Relaxed structures: TiSiO4

Films of TiSiO4 with (100) faces were cut to different thicknesses. Each has the bulk's composition, and bare surfaces. Indices refer to the conventional cell of the ordered crystal (Cmmm). The in-plane lattice was held at the bulk's, and all atoms relaxed.

The (100) surface of TiSiO4 (Cmmm), 6.3 Å film, relaxed in PBE (GPAW):
12
Lattice="6.3714 0 0 0 2.8122 0 0 0 18.7894" pbc="T T F"
O 3.186 1.406 6.423
Ti 3.186 0 7.557
O 1.121 0 7.715
O 5.251 0 7.715
Si 0 1.406 8.076
O 3.186 1.406 9.048
O 0 1.406 9.741
Si 3.186 1.406 10.714
O 2.065 0 11.074
O 4.307 0 11.074
Ti 0 0 11.232
O 0 1.406 12.366

The (100) surface of TiSiO4 (Cmmm), 9.4 Å film, relaxed in PBE (GPAW):
18
Lattice="6.3714 0 0 0 2.8122 0 0 0 21.9372" pbc="T T F"
O 3.186 1.406 6.574
O 1.11 0 7.652
Ti 3.186 0 7.721
O 5.261 0 7.652
Si 0 1.406 7.928
O 3.186 1.406 9.186
O 0 1.406 9.636
Ti 0 0 10.969
O 1.972 0 10.969
O 4.399 0 10.969
Si 3.186 1.406 10.969
O 0 1.406 12.302
O 3.186 1.406 12.751
Si 0 1.406 14.009
Ti 3.186 0 14.217
O 1.11 0 14.285
O 5.261 0 14.285
O 3.186 1.406 15.363

The (100) surface of TiSiO4 (Cmmm), 12.6 Å film, relaxed in PBE (GPAW):
24
Lattice="6.3714 0 0 0 2.8122 0 0 0 25.085" pbc="T T F"
O 3.186 1.406 6.442
O 1.114 0 7.648
Ti 3.186 0 7.584
O 5.258 0 7.648
Si 0 1.406 7.962
O 3.186 1.406 9.055
O 0 1.406 9.654
Si 3.186 1.406 10.777
O 2.016 0 10.924
O 4.355 0 10.924
Ti 0 0 11.053
O 0 1.406 12.301
O 3.186 1.406 12.784
Ti 3.186 0 14.032
O 1.169 0 14.161
O 5.202 0 14.161
Si 0 1.406 14.308
O 3.186 1.406 15.431
O 0 1.406 16.03
Si 3.186 1.406 17.123
O 2.072 0 17.437
O 4.299 0 17.437
Ti 0 0 17.501
O 0 1.406 18.643
